Relaxed structures: BaAg2SiSe4

Biaxial strain was applied to BaAg2SiSe4 in the (001) plane. Positive strain is tensile. The atoms and the rest of the lattice relaxed, so that the only stress is the imposed one.

BaAg2SiSe4 (I-42m), relaxed in LDA (GPAW):
{"group": "I-42m", "cell": {"a": 6.922, "c": 8.18}, "sites": [["Ag", "4d", 0, 0.5, 0.25], ["Ba", "2a", 0, 0, 0], ["Se", "8i", 0.1914, 0.1914, 0.3436], ["Si", "2b", 0, 0, 0.5]]}

BaAg2SiSe4 (I-42m), relaxed in MS-B86bl (VASP):
{"group": "I-42m", "cell": {"a": 7.088, "c": 8.572}, "sites": [["Ag", "4d", 0, 0.5, 0.25], ["Ba", "2a", 0, 0, 0], ["Se", "8i", 0.1871, 0.1871, 0.3467], ["Si", "2b", 0, 0, 0.5]]}

BaAg2SiSe4 (I-42m), relaxed in HISS (our DFT code):
{"group": "I-42m", "cell": {"a": 7.084, "c": 8.389}, "sites": [["Ag", "4d", 0, 0.5, 0.25], ["Ba", "2a", 0, 0, 0], ["Se", "8i", 0.1861, 0.1861, 0.3476], ["Si", "2b", 0, 0, 0.5]]}

BaAg2SiSe4 (I-42m), +0.5% biaxial strain in the (001) plane, relaxed in HSE06 (our DFT code):
{"group": "I-42m", "cell": {"a": 7.134, "c": 8.359}, "sites": [["Ag", "4d", 0, 0.5, 0.25], ["Ba", "2a", 0, 0, 0], ["Se", "8i", 0.1862, 0.1862, 0.3461], ["Si", "2b", 0, 0, 0.5]]}

BaAg2SiSe4 (I-42m), +0.5% biaxial strain in the (001) plane, relaxed in PBEsol (our DFT code):
{"group": "I-42m", "cell": {"a": 7.035, "c": 8.175}, "sites": [["Ag", "4d", 0, 0.5, 0.25], ["Ba", "2a", 0, 0, 0], ["Se", "8i", 0.19, 0.19, 0.3434], ["Si", "2b", 0, 0, 0.5]]}

BaAg2SiSe4 (I-42m), +0.5% biaxial strain in the (001) plane, relaxed in r2SCAN (our DFT code):
{"group": "I-42m", "cell": {"a": 7.131, "c": 8.299}, "sites": [["Ag", "4d", 0, 0.5, 0.25], ["Ba", "2a", 0, 0, 0], ["Se", "8i", 0.1872, 0.1872, 0.3458], ["Si", "2b", 0, 0, 0.5]]}

BaAg2SiSe4 (I-42m), +0.5% biaxial strain in the (001) plane, relaxed in LDA (GPAW):
{"group": "I-42m", "cell": {"a": 6.957, "c": 8.115}, "sites": [["Ag", "4d", 0, 0.5, 0.25], ["Ba", "2a", 0, 0, 0], ["Se", "8i", 0.1911, 0.1911, 0.343], ["Si", "2b", 0, 0, 0.5]]}

BaAg2SiSe4 (I-42m), +0.5% biaxial strain in the (001) plane, relaxed in MS-B86bl (VASP):
{"group": "I-42m", "cell": {"a": 7.124, "c": 8.507}, "sites": [["Ag", "4d", 0, 0.5, 0.25], ["Ba", "2a", 0, 0, 0], ["Se", "8i", 0.1866, 0.1866, 0.3459], ["Si", "2b", 0, 0, 0.5]]}

BaAg2SiSe4 (I-42m), +0.5% biaxial strain in the (001) plane, relaxed in HISS (our DFT code):
{"group": "I-42m", "cell": {"a": 7.12, "c": 8.33}, "sites": [["Ag", "4d", 0, 0.5, 0.25], ["Ba", "2a", 0, 0, 0], ["Se", "8i", 0.1856, 0.1856, 0.3469], ["Si", "2b", 0, 0, 0.5]]}

BaAg2SiSe4 (I-42m), +1% biaxial strain in the (001) plane, relaxed in HSE06 (our DFT code):
{"group": "I-42m", "cell": {"a": 7.169, "c": 8.303}, "sites": [["Ag", "4d", 0, 0.5, 0.25], ["Ba", "2a", 0, 0, 0], ["Se", "8i", 0.1857, 0.1857, 0.3455], ["Si", "2b", 0, 0, 0.5]]}

BaAg2SiSe4 (I-42m), +1% biaxial strain in the (001) plane, relaxed in PBEsol (our DFT code):
{"group": "I-42m", "cell": {"a": 7.07, "c": 8.117}, "sites": [["Ag", "4d", 0, 0.5, 0.25], ["Ba", "2a", 0, 0, 0], ["Se", "8i", 0.1897, 0.1897, 0.3428], ["Si", "2b", 0, 0, 0.5]]}

BaAg2SiSe4 (I-42m), +1% biaxial strain in the (001) plane, relaxed in r2SCAN (our DFT code):
{"group": "I-42m", "cell": {"a": 7.166, "c": 8.245}, "sites": [["Ag", "4d", 0, 0.5, 0.25], ["Ba", "2a", 0, 0, 0], ["Se", "8i", 0.1868, 0.1868, 0.3453], ["Si", "2b", 0, 0, 0.5]]}

BaAg2SiSe4 (I-42m), +1% biaxial strain in the (001) plane, relaxed in LDA (GPAW):
{"group": "I-42m", "cell": {"a": 6.991, "c": 8.054}, "sites": [["Ag", "4d", 0, 0.5, 0.25], ["Ba", "2a", 0, 0, 0], ["Se", "8i", 0.1909, 0.1909, 0.3425], ["Si", "2b", 0, 0, 0.5]]}

BaAg2SiSe4 (I-42m), +1% biaxial strain in the (001) plane, relaxed in MS-B86bl (VASP):
{"group": "I-42m", "cell": {"a": 7.16, "c": 8.448}, "sites": [["Ag", "4d", 0, 0.5, 0.25], ["Ba", "2a", 0, 0, 0], ["Se", "8i", 0.1862, 0.1862, 0.3452], ["Si", "2b", 0, 0, 0.5]]}

BaAg2SiSe4 (I-42m), +1% biaxial strain in the (001) plane, relaxed in HISS (our DFT code):
{"group": "I-42m", "cell": {"a": 7.155, "c": 8.276}, "sites": [["Ag", "4d", 0, 0.5, 0.25], ["Ba", "2a", 0, 0, 0], ["Se", "8i", 0.1851, 0.1851, 0.3462], ["Si", "2b", 0, 0, 0.5]]}

BaAg2SiSe4 (I-42m), +1.5% biaxial strain in the (001) plane, relaxed in HSE06 (our DFT code):
{"group": "I-42m", "cell": {"a": 7.205, "c": 8.252}, "sites": [["Ag", "4d", 0, 0.5, 0.25], ["Ba", "2a", 0, 0, 0], ["Se", "8i", 0.1853, 0.1853, 0.3448], ["Si", "2b", 0, 0, 0.5]]}

BaAg2SiSe4 (I-42m), +1.5% biaxial strain in the (001) plane, relaxed in PBEsol (our DFT code):
{"group": "I-42m", "cell": {"a": 7.105, "c": 8.063}, "sites": [["Ag", "4d", 0, 0.5, 0.25], ["Ba", "2a", 0, 0, 0], ["Se", "8i", 0.1893, 0.1893, 0.3422], ["Si", "2b", 0, 0, 0.5]]}

BaAg2SiSe4 (I-42m), +1.5% biaxial strain in the (001) plane, relaxed in r2SCAN (our DFT code):
{"group": "I-42m", "cell": {"a": 7.202, "c": 8.195}, "sites": [["Ag", "4d", 0, 0.5, 0.25], ["Ba", "2a", 0, 0, 0], ["Se", "8i", 0.1864, 0.1864, 0.3447], ["Si", "2b", 0, 0, 0.5]]}

BaAg2SiSe4 (I-42m), +1.5% biaxial strain in the (001) plane, relaxed in LDA (GPAW):
{"group": "I-42m", "cell": {"a": 7.026, "c": 7.997}, "sites": [["Ag", "4d", 0, 0.5, 0.25], ["Ba", "2a", 0, 0, 0], ["Se", "8i", 0.1907, 0.1907, 0.342], ["Si", "2b", 0, 0, 0.5]]}

BaAg2SiSe4 (I-42m), +1.5% biaxial strain in the (001) plane, relaxed in MS-B86bl (VASP):
{"group": "I-42m", "cell": {"a": 7.195, "c": 8.392}, "sites": [["Ag", "4d", 0, 0.5, 0.25], ["Ba", "2a", 0, 0, 0], ["Se", "8i", 0.1858, 0.1858, 0.3446], ["Si", "2b", 0, 0, 0.5]]}

BaAg2SiSe4 (I-42m), +1.5% biaxial strain in the (001) plane, relaxed in HISS (our DFT code):
{"group": "I-42m", "cell": {"a": 7.191, "c": 8.225}, "sites": [["Ag", "4d", 0, 0.5, 0.25], ["Ba", "2a", 0, 0, 0], ["Se", "8i", 0.1847, 0.1847, 0.3456], ["Si", "2b", 0, 0, 0.5]]}

BaAg2SiSe4 (I-42m), +1.5% biaxial strain in the (001) plane, other dimensions held, relaxed in HSE06 (our DFT code):
{"group": "I-42m", "cell": {"a": 7.205, "c": 8.419}, "sites": [["Ag", "4d", 0, 0.5, 0.25], ["Ba", "2a", 0, 0, 0], ["Se", "8i", 0.1847, 0.1847, 0.3459], ["Si", "2b", 0, 0, 0.5]]}

BaAg2SiSe4 (I-42m), +1.5% biaxial strain in the (001) plane, other dimensions held, relaxed in PBEsol (our DFT code):
{"group": "I-42m", "cell": {"a": 7.105, "c": 8.238}, "sites": [["Ag", "4d", 0, 0.5, 0.25], ["Ba", "2a", 0, 0, 0], ["Se", "8i", 0.1885, 0.1885, 0.3431], ["Si", "2b", 0, 0, 0.5]]}

BaAg2SiSe4 (I-42m), +1.5% biaxial strain in the (001) plane, other dimensions held, relaxed in r2SCAN (our DFT code):
{"group": "I-42m", "cell": {"a": 7.202, "c": 8.357}, "sites": [["Ag", "4d", 0, 0.5, 0.25], ["Ba", "2a", 0, 0, 0], ["Se", "8i", 0.1857, 0.1857, 0.3456], ["Si", "2b", 0, 0, 0.5]]}

BaAg2SiSe4 (I-42m), +1.5% biaxial strain in the (001) plane, other dimensions held, relaxed in LDA (GPAW):
{"group": "I-42m", "cell": {"a": 7.026, "c": 8.18}, "sites": [["Ag", "4d", 0, 0.5, 0.25], ["Ba", "2a", 0, 0, 0], ["Se", "8i", 0.1898, 0.1898, 0.3427], ["Si", "2b", 0, 0, 0.5]]}

BaAg2SiSe4 (I-42m), +1.5% biaxial strain in the (001) plane, other dimensions held, relaxed in MS-B86bl (VASP):
{"group": "I-42m", "cell": {"a": 7.195, "c": 8.571}, "sites": [["Ag", "4d", 0, 0.5, 0.25], ["Ba", "2a", 0, 0, 0], ["Se", "8i", 0.1852, 0.1852, 0.3459], ["Si", "2b", 0, 0, 0.5]]}

BaAg2SiSe4 (I-42m), +1.5% biaxial strain in the (001) plane, other dimensions held, relaxed in HISS (our DFT code):
{"group": "I-42m", "cell": {"a": 7.191, "c": 8.388}, "sites": [["Ag", "4d", 0, 0.5, 0.25], ["Ba", "2a", 0, 0, 0], ["Se", "8i", 0.1841, 0.1841, 0.3466], ["Si", "2b", 0, 0, 0.5]]}
